Triclinic Y4Lu2WO12 from first principles

This crystal was derived from Y6WO12 (R-3) by replacing 33.3% of the Y by Lu in an ordered pattern.

r2SCAN: meta-GGA DFT, gave the structure
HSE06: hybrid DFT, at the r2SCAN geometry
PBEsol: plane-wave DFT, relaxed for itself

Computing times, on virtual CPUs of a shared AMD EPYC server
Method | k-points | One run
r2SCAN | 4×4×4 | 2.1 min on 1 CPU
PBEsol | 4×4×4 | 90 s on 1 CPU
HSE06 | 2×2×2 | 75 s on 1 CPU
One run is the wall time to compute the 19-atom cell from scratch, at fixed geometry with those k-points, plus any analysis of its bands, orbitals and charges, which differs between methods.

Spin-orbit coupling is left out of the properties listed below, though the crystal holds W.

The crystal is triclinic (P-1). Its primitive cell in POSCAR format:
Y4Lu2WO12
1.0
4.898 2.7994 3.119
-4.8665 2.8017 3.0675
0.0177 -5.5726 3.0675
O Lu Y W
12 2 4 1
Direct
0.5686 0.8207 0.4081
0.4314 0.1793 0.5919
0.8227 0.4085 0.5715
0.1773 0.5915 0.4285
0.4106 0.5692 0.8254
0.5894 0.4308 0.1746
0.0901 0.2962 0.978
0.9099 0.7038 0.022
0.2916 0.9544 0.0751
0.7084 0.0456 0.9249
0.9655 0.0703 0.2977
0.0345 0.9297 0.7023
0.3239 0.6074 0.148
0.6762 0.3926 0.852
0.6107 0.1415 0.3113
0.3893 0.8585 0.6887
0.1413 0.3135 0.6137
0.8587 0.6865 0.3863
0 0 0

Property | r2SCAN | HSE06 | PBEsol
Band gap (eV) | 3.31 | 4.49 | 2.92
Formation energy (eV/atom) | −3.627 | n/a | −3.408
Volume per atom (Å³) | 13.27 | n/a | 13.07
Mean static permittivity | 22.6 | n/a | 23.0
Bulk modulus (GPa) | n/a | n/a | 155
Long-wavelength refractive index | 2.07 | n/a | 2.16

In r2SCAN the gap is nearly direct; the valence edge is mainly O p; the conduction edge is mainly W d and O p.

At 0 K, r2SCAN finds no imaginary vibration at the zone centre.